Relaxed structures from a DFT study of Al on Zr's site in ZrSiO4 (I41/amd)

They can include metastable forms and reference structures, such as a clean host or a free molecule. Learned potentials proposed many of the starting structures, and made any amorphous part.

A periodic cell (AlO64Si16Zr15, net moment 1 μB), relaxed in DD-RSH-CAM:
96
Lattice="6.6226 -6.6226 5.988 6.6226 6.6226 5.988 -6.6226 -6.6226 5.988" pbc="T T T"
O -1.22 -1.473 2.589
O 1.218 -1.473 2.588
Si -0.001 -1.566 3.626
Zr 3.328 1.651 3.753
O -0.001 -3.132 4.093
O 3.253 -2.877 4.154
O 3.339 -0.466 4.189
O -0.002 -0.607 4.896
Zr 0.001 -5.15 5.332
Si 3.321 -1.689 5.266
O -4.512 -4.962 5.665
O -2.089 -4.99 5.694
O 2.089 -4.99 5.694
O 4.513 -4.962 5.665
O 2.1 1.641 5.672
O 4.527 1.669 5.665
O 4.509 -1.752 6.35
O 2.068 -1.696 6.312
O 6.625 -0.052 6.678
Si 3.322 1.645 6.743
Zr 6.622 5.065 6.682
Si -3.313 -4.978 6.752
Si 3.312 -4.978 6.752
Al 6.652 -1.889 6.847
Zr 0.001 -1.582 6.882
O 6.622 -6.085 7.113
O -0.001 -3.741 7.062
O -0.001 -6.17 7.215
O 6.627 -3.69 7.186
O 6.622 2.92 7.287
O -3.294 -6.185 7.828
O 3.293 -6.186 7.828
O -3.328 -3.782 7.833
O 3.327 -3.782 7.833
O 3.285 0.435 7.812
O 3.341 2.858 7.818
Zr -3.292 -8.279 8.234
Zr 3.29 -8.278 8.234
Si 0 -4.894 8.232
Si 6.623 -4.923 8.238
Zr 3.379 -1.675 8.208
O 1.203 -8.351 8.65
O -1.204 -8.352 8.65
O 5.416 -1.687 8.661
O 7.824 -1.688 8.653
O -1.205 -1.646 8.686
O 1.205 -1.645 8.685
Si 6.622 2.371 8.767
O 5.425 -4.99 9.324
O 7.821 -4.991 9.325
O -1.22 -4.835 9.28
O 1.219 -4.835 9.281
O 5.388 1.534 9.332
O 7.856 1.534 9.332
Si -0.001 -8.251 9.744
Zr 3.296 -4.97 9.738
Si 6.622 -1.692 9.716
Zr 3.309 1.632 9.738
Zr 9.934 1.633 9.74
Si 0.001 -1.64 9.768
O 3.367 -9.499 10.143
O 3.279 -7.088 10.179
O 3.339 -2.876 10.156
O 9.905 -2.876 10.156
O 3.334 -0.45 10.157
O 9.91 -0.451 10.157
O 0 -6.856 10.492
O 6.624 -2.904 10.804
O 0 -0.399 10.806
O 0.003 -9.363 10.918
O 0 -2.827 10.863
O 6.624 -0.517 10.853
Zr 0 -11.497 11.24
Zr -0.001 -4.998 11.23
Zr 6.622 -4.962 11.223
Si 3.326 -1.664 11.223
Si 9.918 -1.664 11.223
Si 3.298 -8.312 11.254
O 2.095 -4.954 11.652
O 4.522 -4.982 11.659
O 2.108 -8.377 12.339
O 4.547 -8.319 12.305
O 4.531 -1.668 12.31
O 8.714 -1.668 12.31
O 2.114 -1.647 12.287
O 11.131 -1.647 12.286
Si 3.3 -4.977 12.73
Zr 6.623 -1.705 12.757
O 6.622 -3.77 13.126
O 6.622 -6.157 13.186
O 3.336 -6.188 13.799
O 3.281 -3.767 13.806
Zr 3.25 -8.297 14.203
Si 6.622 -4.934 14.245
O 5.418 -4.907 15.315
O 7.825 -4.907 15.316

A periodic cell (AlO64Si16Zr15, charge -1), relaxed in DD-RSH-CAM:
96
Lattice="6.6226 -6.6226 5.988 6.6226 6.6226 5.988 -6.6226 -6.6226 5.988" pbc="T T T"
O -1.211 -1.659 2.667
O 1.211 -1.659 2.667
Si 0 -1.66 3.738
Zr 3.317 1.652 3.748
O 3.365 -2.863 4.184
O 3.365 -0.456 4.184
O 0 -2.865 4.819
O 0 -0.454 4.819
Zr -0.001 -4.972 5.24
Si 3.425 -1.66 5.281
O -4.516 -4.969 5.661
O -2.102 -4.967 5.668
O 2.102 -4.968 5.668
O 4.516 -4.969 5.661
O 2.102 1.649 5.668
O 4.515 1.65 5.66
O 2.174 -1.659 6.326
O 4.63 -1.66 6.37
Si -3.315 -4.971 6.741
Si 3.314 -4.971 6.742
Zr 0 -1.66 6.739
Si 3.315 1.652 6.741
Zr 6.623 4.963 6.724
O 0 -3.751 7.148
Al 6.625 -1.66 7.088
O 0 -6.162 7.165
O 6.622 -6.1 7.156
O 6.623 -3.625 7.175
O 6.623 0.305 7.174
O 6.623 2.781 7.157
O -3.316 -6.181 7.819
O 3.316 -6.181 7.819
O -3.321 -3.767 7.819
O 3.321 -3.767 7.819
O 3.319 0.448 7.819
O 3.317 2.862 7.818
Si 0 -4.951 8.237
Si 6.623 -4.875 8.217
Zr 3.344 -1.659 8.222
Si 6.623 1.555 8.216
Zr -3.293 -8.281 8.251
Zr 3.293 -8.282 8.251
O -1.204 -8.284 8.629
O 1.204 -8.284 8.629
O -1.204 -1.659 8.643
O 1.204 -1.659 8.643
O 5.428 -1.661 8.698
O 7.817 -1.661 8.698
O -1.22 -4.929 9.294
O 1.22 -4.929 9.294
O 5.419 -4.93 9.312
O 7.826 -4.93 9.312
O 5.419 1.61 9.311
O 7.826 1.61 9.312
Si 0 -8.282 9.737
Zr 3.304 -4.971 9.737
Si 0 -1.659 9.736
Zr 3.307 1.651 9.736
Zr 9.939 1.652 9.736
Si 6.623 -1.66 9.779
O 3.258 -9.486 10.172
O 3.258 -7.079 10.172
O 3.313 -2.87 10.159
O 9.933 -2.87 10.159
O 3.313 -0.449 10.159
O 9.933 -0.449 10.159
O 0 -9.567 10.675
O 0 -6.991 10.665
O 0 -2.862 10.822
O 6.623 -2.868 10.848
O 0 -0.455 10.821
O 6.623 -0.452 10.848
Zr 0 -11.519 11.223
Zr 0.001 -5.044 11.225
Zr 6.623 -4.969 11.228
Si 3.306 -1.659 11.231
Si 9.94 -1.659 11.231
Si 3.197 -8.282 11.269
O 2.108 -4.973 11.649
O 4.521 -4.974 11.656
O 4.448 -8.282 12.314
O 2.101 -1.659 12.311
O 4.513 -1.66 12.307
O 8.732 -1.659 12.307
O 11.145 -1.659 12.311
O 1.992 -8.283 12.357
Si 3.308 -4.971 12.73
Zr 6.623 -1.659 12.757
O 6.623 -6.19 13.137
O 6.623 -3.779 13.152
O 3.304 -6.175 13.807
O 3.307 -3.76 13.806
Zr 3.279 -8.282 14.209
Si 6.623 -4.989 14.225
O 5.402 -5.008 15.282
O 7.843 -5.008 15.282

A periodic cell (AlO64Si16Zr15, net moment 1 μB), relaxed in DD-RSH-CAM:
96
Lattice="6.6226 -6.6226 5.988 6.6226 6.6226 5.988 -6.6226 -6.6226 5.988" pbc="T T T"
O -1.215 -1.661 2.677
O 1.198 -1.661 2.663
Si -0.003 -1.661 3.746
Zr 3.309 1.65 3.745
O 3.338 -2.861 4.167
O 3.338 -0.452 4.167
O 0.011 -2.864 4.828
O 0.01 -0.456 4.827
Zr -0.002 -4.97 5.242
Si 3.395 -1.657 5.253
O -4.512 -4.966 5.669
O -2.098 -4.959 5.665
O 2.1 -4.97 5.667
O 4.514 -4.961 5.665
O 2.099 1.654 5.664
O 4.511 1.659 5.661
O 2.176 -1.657 6.325
O 4.639 -1.659 6.298
Al 6.557 -1.668 6.34
Si -3.306 -4.963 6.743
Si 3.311 -4.967 6.745
Zr 0.045 -1.66 6.738
Si 3.309 1.656 6.743
Zr 6.618 4.962 6.742
O 6.621 -3.647 7.12
O 6.635 0.312 7.137
O -0.002 -6.165 7.174
O 6.619 -6.108 7.158
O 0.006 -3.747 7.165
O 6.621 2.78 7.156
O -3.316 -6.173 7.82
O 3.318 -6.178 7.823
O -3.291 -3.756 7.82
O 3.312 -3.759 7.819
O 3.315 0.446 7.816
O 3.31 2.866 7.822
Zr -3.319 -8.282 8.236
Si 0 -4.956 8.247
Si 6.621 -4.856 8.205
Zr 3.368 -1.655 8.237
Si 6.622 1.533 8.208
Zr 3.306 -8.28 8.253
O -1.214 -8.28 8.63
O 1.202 -8.279 8.631
O -1.177 -1.663 8.654
O 1.229 -1.658 8.654
O 5.397 -1.649 8.721
O 7.929 -1.759 8.938
O -1.211 -4.956 9.318
O 1.21 -4.965 9.32
O 5.42 -4.919 9.306
O 7.824 -4.91 9.304
O 5.419 1.604 9.306
O 7.826 1.584 9.308
Si -0.006 -8.28 9.694
Zr 3.31 -4.968 9.739
Si 0.034 -1.659 9.746
Zr 3.31 1.653 9.739
Zr 9.938 1.654 9.738
Si 6.5 -1.666 9.824
O 9.919 -2.847 10.148
O 3.25 -9.482 10.178
O 3.251 -7.078 10.177
O 3.307 -2.869 10.166
O 3.303 -0.445 10.166
O 9.979 -0.44 10.159
O -0.008 -9.47 10.78
O -0.011 -7.09 10.782
O 0.01 -2.866 10.826
O 0.008 -0.454 10.827
O 6.581 -2.869 10.872
O 6.578 -0.453 10.864
Zr 6.62 -4.977 11.233
Si 3.294 -1.657 11.235
Si 9.941 -1.643 11.237
Zr 0.002 -11.566 11.25
Si 3.193 -8.28 11.273
Zr 0.004 -4.998 11.251
O 2.109 -4.971 11.654
O 4.525 -4.982 11.654
O 4.45 -8.28 12.318
O 2.09 -1.659 12.316
O 4.502 -1.657 12.313
O 11.148 -1.667 12.314
O 8.727 -1.644 12.305
O 1.968 -8.279 12.358
Si 3.314 -4.975 12.73
Zr 6.617 -1.656 12.755
O 6.627 -6.193 13.154
O 6.626 -3.773 13.163
O 3.32 -6.185 13.805
O 3.306 -3.767 13.807
Zr 3.396 -8.276 14.209
Si 6.625 -4.982 14.235
O 5.413 -4.978 15.305
O 7.834 -4.978 15.308

A periodic cell (AlO64Si16Zr15, charge -1), relaxed in HSE06:
96
Lattice="6.6226 -6.6226 5.988 6.6226 6.6226 5.988 -6.6226 -6.6226 5.988" pbc="T T T"
O -1.217 -1.656 2.664
O 1.208 -1.656 2.663
Si -0.004 -1.656 3.744
Zr 3.307 1.66 3.736
O 3.346 -2.868 4.161
O 3.346 -0.444 4.161
O -0.003 -2.873 4.816
O -0.003 -0.438 4.816
Zr -0.004 -4.985 5.221
Si 3.402 -1.656 5.256
O -4.527 -4.958 5.654
O -2.098 -4.963 5.653
O 2.09 -4.964 5.652
O 4.52 -4.956 5.654
O 4.52 1.645 5.654
O 2.09 1.652 5.652
O 2.163 -1.655 6.314
O 4.653 -1.655 6.304
Al 6.618 -1.654 6.428
Si -3.315 -4.964 6.731
Si 3.307 -4.964 6.731
Zr -0.004 -1.656 6.742
Si 3.307 1.652 6.731
Zr 6.618 4.967 6.737
O 6.619 -6.107 7.148
O -0.003 -3.749 7.148
O 6.619 -3.625 7.112
O 6.619 0.314 7.113
O 6.619 2.796 7.147
O -0.004 -6.178 7.152
O -3.319 -6.184 7.805
O 3.312 -6.184 7.805
O -3.312 -3.755 7.812
O 3.304 -3.755 7.812
O 3.304 0.444 7.812
O 3.312 2.873 7.805
Zr -3.312 -8.278 8.233
Zr 3.304 -8.278 8.234
Si -0.004 -4.961 8.228
Si 6.619 -4.845 8.192
Zr 3.376 -1.655 8.236
Si 6.619 1.534 8.192
O -1.22 -8.278 8.617
O 1.211 -8.278 8.617
O -1.217 -1.656 8.639
O 1.211 -1.656 8.64
O 5.335 -1.656 8.771
O 7.913 -1.656 8.786
O -1.221 -4.968 9.302
O 1.213 -4.967 9.302
O 5.407 -4.912 9.289
O 7.831 -4.911 9.29
O 5.407 1.601 9.289
O 7.83 1.6 9.29
Si -0.004 -8.279 9.69
Zr 3.308 -4.963 9.725
Si -0.003 -1.655 9.724
Si 6.619 -1.656 9.72
Zr 3.308 1.652 9.725
Zr 9.93 1.65 9.724
O 3.266 -9.49 10.15
O 3.266 -7.066 10.149
O 3.267 -2.882 10.166
O 9.978 -2.883 10.167
O 3.267 -0.429 10.165
O 9.978 -0.429 10.167
O -0.005 -9.482 10.769
O -0.005 -7.075 10.769
O -0.004 -2.87 10.816
O 6.615 -2.867 10.829
O -0.004 -0.441 10.815
O 6.615 -0.444 10.829
Zr -0.003 -11.553 11.234
Si 3.211 -8.278 11.245
Zr -0.004 -5.003 11.234
Zr 6.619 -4.949 11.209
Si 3.289 -1.655 11.224
Si 9.951 -1.656 11.225
O 2.095 -4.976 11.642
O 4.525 -4.971 11.641
O 1.96 -8.278 12.294
O 4.451 -8.278 12.302
O 2.081 -1.655 12.314
O 4.508 -1.655 12.296
O 8.729 -1.655 12.294
O 11.156 -1.655 12.317
Si 3.308 -4.97 12.719
Zr 6.619 -1.656 12.695
O 6.619 -6.185 13.136
O 6.619 -3.756 13.14
O 3.311 -6.178 13.8
O 3.303 -3.75 13.793
Zr 3.242 -8.278 14.224
Si 6.619 -4.972 14.216
O 5.402 -4.965 15.289
O 7.836 -4.966 15.289

A periodic cell (AlO64Si16Zr15, charge -1), relaxed in DD-RSH-CAM:
96
Lattice="6.6226 -6.6226 5.988 6.6226 6.6226 5.988 -6.6226 -6.6226 5.988" pbc="T T T"
O -1.211 -1.656 2.663
O 1.202 -1.656 2.662
Si -0.004 -1.656 3.742
Zr 3.311 1.662 3.734
O 3.349 -2.863 4.158
O 3.349 -0.447 4.159
O -0.005 -2.864 4.816
O -0.005 -0.448 4.816
Zr -0.004 -4.981 5.225
Si 3.404 -1.655 5.249
O -4.52 -4.961 5.654
O -2.106 -4.962 5.653
O 2.098 -4.963 5.654
O 4.512 -4.961 5.655
O 4.512 1.649 5.654
O 2.098 1.652 5.653
O 2.182 -1.654 6.317
O 4.653 -1.654 6.292
Al 6.617 -1.653 6.374
Si -3.315 -4.964 6.731
Si 3.307 -4.963 6.731
Zr -0.002 -1.656 6.745
Si 3.308 1.652 6.732
Zr 6.62 4.968 6.732
O 6.619 -6.105 7.148
O 6.62 -3.652 7.108
O 6.62 0.34 7.107
O 6.618 2.793 7.147
O -0.003 -6.169 7.153
O -0.004 -3.753 7.152
O -3.319 -6.176 7.804
O 3.311 -6.176 7.804
O -3.316 -3.762 7.811
O 3.308 -3.762 7.811
O 3.308 0.451 7.812
O 3.311 2.865 7.805
Zr -3.311 -8.279 8.236
Zr 3.303 -8.277 8.236
Si -0.004 -4.961 8.228
Si 6.619 -4.855 8.197
Zr 3.395 -1.656 8.234
Si 6.619 1.543 8.197
O -1.213 -8.278 8.614
O 1.206 -8.279 8.614
O -1.212 -1.655 8.64
O 1.205 -1.655 8.641
O 5.338 -1.656 8.795
O 7.905 -1.656 8.801
O -1.212 -4.965 9.302
O 1.205 -4.965 9.301
O 5.413 -4.914 9.293
O 7.825 -4.913 9.293
O 5.413 1.603 9.292
O 7.824 1.602 9.292
Si -0.004 -8.278 9.681
Zr 3.305 -4.96 9.723
Si -0.004 -1.656 9.723
Si 6.62 -1.656 9.734
Zr 3.306 1.648 9.725
Zr 9.934 1.652 9.726
O 3.265 -9.487 10.147
O 3.265 -7.07 10.147
O 3.264 -2.873 10.167
O 9.976 -2.874 10.169
O 3.264 -0.439 10.166
O 9.976 -0.436 10.168
O -0.003 -9.473 10.763
O -0.003 -7.083 10.763
O -0.004 -2.863 10.813
O 6.618 -2.863 10.841
O -0.004 -0.448 10.812
O 6.618 -0.448 10.84
Zr -0.005 -11.55 11.24
Si 3.21 -8.278 11.237
Zr -0.004 -5.005 11.237
Zr 6.618 -4.952 11.212
Si 3.287 -1.656 11.227
Si 9.951 -1.655 11.227
O 2.104 -4.974 11.642
O 4.516 -4.973 11.641
O 1.961 -8.277 12.281
O 4.431 -8.278 12.305
O 2.086 -1.656 12.315
O 4.499 -1.656 12.298
O 8.739 -1.655 12.296
O 11.151 -1.655 12.316
Si 3.308 -4.971 12.72
Zr 6.617 -1.655 12.699
O 6.619 -6.181 13.14
O 6.62 -3.765 13.141
O 3.307 -6.172 13.8
O 3.304 -3.758 13.793
Zr 3.222 -8.28 14.227
Si 6.619 -4.973 14.216
O 5.411 -4.968 15.29
O 7.828 -4.968 15.29
